Relaxed structures: Nb3Mo

In Nb3Mo, a fraction x of the Mo atoms was replaced by Ta. Every composition used one cell of 16 atoms with 4 of these sites, and the atoms and the lattice relaxed.

Nb3Mo (Fmmm), relaxed in r2SCAN (VASP):
{"group": "Fmmm", "cell": {"a": 6.519, "b": 6.526, "c": 12.989}, "sites": [["Mo", "8i", 0, 0, 0.3736], ["Nb", "8e", 0.25, 0.25, 0], ["Nb", "8f", 0.25, 0.25, 0.25], ["Nb", "8i", 0, 0, 0.1235]]}

Nb3Mo (Fmmm), relaxed in PBEsol (VASP):
{"group": "Fmmm", "cell": {"a": 6.458, "b": 6.468, "c": 12.876}, "sites": [["Mo", "8i", 0, 0, 0.3741], ["Nb", "8e", 0.25, 0.25, 0], ["Nb", "8f", 0.25, 0.25, 0.25], ["Nb", "8i", 0, 0, 0.124]]}

Nb3Mo (Fmmm), relaxed in SG4 (VASP):
{"group": "Fmmm", "cell": {"a": 6.463, "b": 6.472, "c": 12.885}, "sites": [["Mo", "8i", 0, 0, 0.3741], ["Nb", "8e", 0.25, 0.25, 0], ["Nb", "8f", 0.25, 0.25, 0.25], ["Nb", "8i", 0, 0, 0.124]]}

Nb12TaMo3 (Amm2), relaxed in PBEsol (VASP):
{"group": "Amm2", "cell": {"a": 6.489, "b": 6.481, "c": 12.922}, "sites": [["Mo", "2a", 0, 0, 0.3757], ["Mo", "2b", 0.5, 0, 0.1257], ["Mo", "2b", 0.5, 0, 0.8747], ["Nb", "2a", 0, 0, 0.1242], ["Nb", "2a", 0, 0, 0.8738], ["Nb", "2b", 0.5, 0, 0.3759], ["Nb", "2b", 0.5, 0, 0.6243], ["Nb", "8f", 0.2522, 0.2472, 0.9989], ["Nb", "8f", 0.2524, 0.247, 0.2511], ["Ta", "2a", 0, 0, 0.6258]]}

Nb12TaMo3 (Amm2), relaxed in SG4 (VASP):
{"group": "Amm2", "cell": {"a": 6.492, "b": 6.485, "c": 12.938}, "sites": [["Mo", "2a", 0, 0, 0.3757], ["Mo", "2b", 0.5, 0, 0.1257], ["Mo", "2b", 0.5, 0, 0.8747], ["Nb", "2a", 0, 0, 0.1242], ["Nb", "2a", 0, 0, 0.8737], ["Nb", "2b", 0.5, 0, 0.376], ["Nb", "2b", 0.5, 0, 0.6243], ["Nb", "8f", 0.2523, 0.2471, 0.9989], ["Nb", "8f", 0.2524, 0.2469, 0.2511], ["Ta", "2a", 0, 0, 0.6257]]}

Nb6TaMo (Cmcm), relaxed in PBEsol (VASP):
{"group": "Cmcm", "cell": {"a": 6.508, "b": 12.971, "c": 6.505}, "sites": [["Mo", "4c", 0, 0.3739, 0.25], ["Nb", "4c", 0, 0.1238, 0.75], ["Nb", "4c", 0, 0.3739, 0.75], ["Nb", "8d", 0.25, 0.25, 0], ["Nb", "8e", 0.2436, 0.5, 0], ["Ta", "4c", 0, 0.1239, 0.25]]}

Nb6TaMo (Cmcm), relaxed in SG4 (VASP):
{"group": "Cmcm", "cell": {"a": 6.516, "b": 12.988, "c": 6.507}, "sites": [["Mo", "4c", 0, 0.3738, 0.25], ["Nb", "4c", 0, 0.1236, 0.75], ["Nb", "4c", 0, 0.3737, 0.75], ["Nb", "8d", 0.25, 0.25, 0], ["Nb", "8e", 0.2433, 0.5, 0], ["Ta", "4c", 0, 0.1238, 0.25]]}

Nb12Ta3Mo (Amm2), relaxed in PBEsol (VASP):
{"group": "Amm2", "cell": {"a": 6.531, "b": 6.521, "c": 13.024}, "sites": [["Mo", "2a", 0, 0, 0.3759], ["Nb", "2a", 0, 0, 0.1242], ["Nb", "2a", 0, 0, 0.8739], ["Nb", "2b", 0.5, 0, 0.374], ["Nb", "2b", 0.5, 0, 0.6269], ["Nb", "8f", 0.2473, 0.2466, 0.4986], ["Nb", "8f", 0.2475, 0.2465, 0.2514], ["Ta", "2a", 0, 0, 0.6262], ["Ta", "2b", 0.5, 0, 0.1227], ["Ta", "2b", 0.5, 0, 0.8763]]}

Nb12Ta3Mo (Amm2), relaxed in SG4 (VASP):
{"group": "Amm2", "cell": {"a": 6.532, "b": 6.532, "c": 13.042}, "sites": [["Mo", "2a", 0, 0, 0.3759], ["Nb", "2a", 0, 0, 0.1241], ["Nb", "2a", 0, 0, 0.8738], ["Nb", "2b", 0.5, 0, 0.374], ["Nb", "2b", 0.5, 0, 0.627], ["Nb", "8f", 0.2472, 0.2464, 0.4986], ["Nb", "8f", 0.2475, 0.2464, 0.2514], ["Ta", "2a", 0, 0, 0.6262], ["Ta", "2b", 0.5, 0, 0.1226], ["Ta", "2b", 0.5, 0, 0.8763]]}

Nb3Ta (Fmmm), relaxed in r2SCAN (VASP):
{"group": "Fmmm", "cell": {"a": 6.607, "b": 6.618, "c": 13.184}, "sites": [["Nb", "8e", 0.25, 0.25, 0], ["Nb", "8f", 0.25, 0.25, 0.25], ["Nb", "8i", 0, 0, 0.1267], ["Ta", "8i", 0, 0, 0.3768]]}

Nb3Ta (Fmmm), relaxed in PBEsol (VASP):
{"group": "Fmmm", "cell": {"a": 6.546, "b": 6.552, "c": 13.066}, "sites": [["Nb", "8e", 0.25, 0.25, 0], ["Nb", "8f", 0.25, 0.25, 0.25], ["Nb", "8i", 0, 0, 0.1263], ["Ta", "8i", 0, 0, 0.3763]]}

Nb3Ta (Fmmm), relaxed in SG4 (VASP):
{"group": "Fmmm", "cell": {"a": 6.556, "b": 6.558, "c": 13.078}, "sites": [["Nb", "8e", 0.25, 0.25, 0], ["Nb", "8f", 0.25, 0.25, 0.25], ["Nb", "8i", 0, 0, 0.1263], ["Ta", "8i", 0, 0, 0.3763]]}
